Computed properties of PbGeSe3 (Cm)

PbGeSe3 was modelled from PbGeO3 (Cm; itself made from Ga2O3 by substitution) by replacing O by Se.

LDA: plane-wave DFT (VASP), gave the structure
PBE0: hybrid DFT (VASP), at the LDA geometry

Computing times, on virtual CPUs of a shared server
Method | k-points | One run
LDA (VASP) | 7×3×7 | 2.8 min on 4 CPUs
r2SCAN (VASP) | 7×3×7 | 2.2 min on 8 CPUs
PBE0 (VASP) | 4×2×4 | 5.4 min on 16 CPUs
One run is the wall time to compute the 10-atom cell from scratch, at fixed geometry with those k-points, plus any analysis of its bands, orbitals and charges, which differs between methods.

An atom moved by 1.1 Å as the cell relaxed, so its bonds may not be those that it was built with. The cell's proportions changed by 24% as it relaxed. A machine-learned potential finds that this structure, once disturbed, distorts and gains at least 85 meV per atom. Spin-orbit coupling is left out of the properties listed below, though the crystal holds Pb.

The crystal is monoclinic (Cm). Its primitive cell in JSON:
{"lattice_angstrom": [[0.0, 3.7623, 0.0], [2.5915, 0.0, -8.297], [-8.6954, -1.8812, 0.8037]], "species": ["Se", "Se", "Se", "Se", "Se", "Se", "Ge", "Ge", "Pb", "Pb"], "fractional": [[0.4997, 0.3566, 0.9995], [0.5189, 0.7942, 0.0377], [0.1554, 0.5755, 0.3109], [0.8011, 0.4577, 0.6021], [0.8784, 0.8719, 0.7569], [0.2171, 0.063, 0.4341], [0.3067, 0.6708, 0.6134], [0.1076, 0.7959, 0.2152], [0.633, 0.2027, 0.2661], [0.8821, 0.2118, 0.7642]]}

Method | Band gap (eV) | Formation energy (eV/atom) | Volume per atom (Å³)
LDA | 0.00 | −0.169 | 26.36
PBE0 | 0.61 | n/a | n/a

It has no band gap in LDA. The machine-learned potential SevenNet-l3i5 has no result, as it relaxes the crystal to another structure.

At 0 K, local-orbital LDA in the program CP2K finds it unstable, with imaginary vibration at the zone centre (down to 52i cm⁻¹).